Ca6AuZn5 (Cmmm)

The starting structure is a calculated one from the Alexandria database (agm006101796).

We optimised the atoms and lattice with plane-wave r2SCAN in our DFT code, keeping the symmetry. We then ran the hybrid HSE06 (our DFT code) on the result. For comparison we relaxed it with PBEsol (our DFT code) and the machine-learned potential PET-OMat-S.

Computing times, on virtual CPUs of a shared AMD EPYC server
Method | k-points | One run
r2SCAN (our DFT code) | 6×6×4 | 90 s on 1 CPU
r2SCAN (VASP) | 6×6×4 | not given
PBEsol (our DFT code) | 6×6×4 | 74 s on 1 CPU
HSE06 (our DFT code) | 6×6×4 | 67 s on 8 CPUs
PET-OMat-S | n/a | under 1 s on 1 CPU
One run is the wall time to compute the 12-atom cell from scratch, at fixed geometry with those k-points, plus any analysis of its bands, orbitals and charges, which differs between methods.

HSE06 tends to make a metal's bands too wide and its moments too large, so a GGA is often nearer to measurement. The density of states is a broadened average over interpolated bands, and can be 20% or more from the value at the Fermi level itself.

Property | Method and value
Formation energy (eV/atom) | r2SCAN gives −0.322, PBEsol gives −0.296, PET-OMat-S gives −0.333
Volume per atom (Å³) | r2SCAN gives 24.16, PBEsol gives 23.36, PET-OMat-S gives 24.87
Bulk modulus (GPa) | PBEsol gives 40, PET-OMat-S gives 33
Density of states within 0.4 eV of E_F (states/eV per atom) | r2SCAN gives 0.61, HSE06 gives 0.54, PBEsol gives 0.65
Shear modulus (GPa) | PBEsol gives 23, PET-OMat-S gives 20
Debye temperature from elasticity (K) | PBEsol gives 262, PET-OMat-S gives 245
Highest phonon at Γ (cm⁻¹) | PBEsol gives 206, PET-OMat-S gives 188

It has no band gap in r2SCAN, and the states at the Fermi level are mainly Zn p and Ca d. It has none in HSE06 either.

At 0 K, PBEsol finds no imaginary vibration at the zone centre.

The crystal is orthorhombic (Cmmm). Its primitive cell in POSCAR format:
Ca6AuZn5
1.0
-2.5897 7.7544 0
-2.5897 -7.7544 0
0 0 7.2186
Ca Zn Au
6 5 1
Direct
0 0 0.2452
0 0 0.7548
0.3354 0.6646 0.2488
0.6646 0.3354 0.7512
0.6646 0.3354 0.2488
0.3354 0.6646 0.7512
0.5 0.5 0.5
0.1735 0.8265 0
0.8265 0.1735 0
0.1655 0.8345 0.5
0.8345 0.1655 0.5
0.5 0.5 0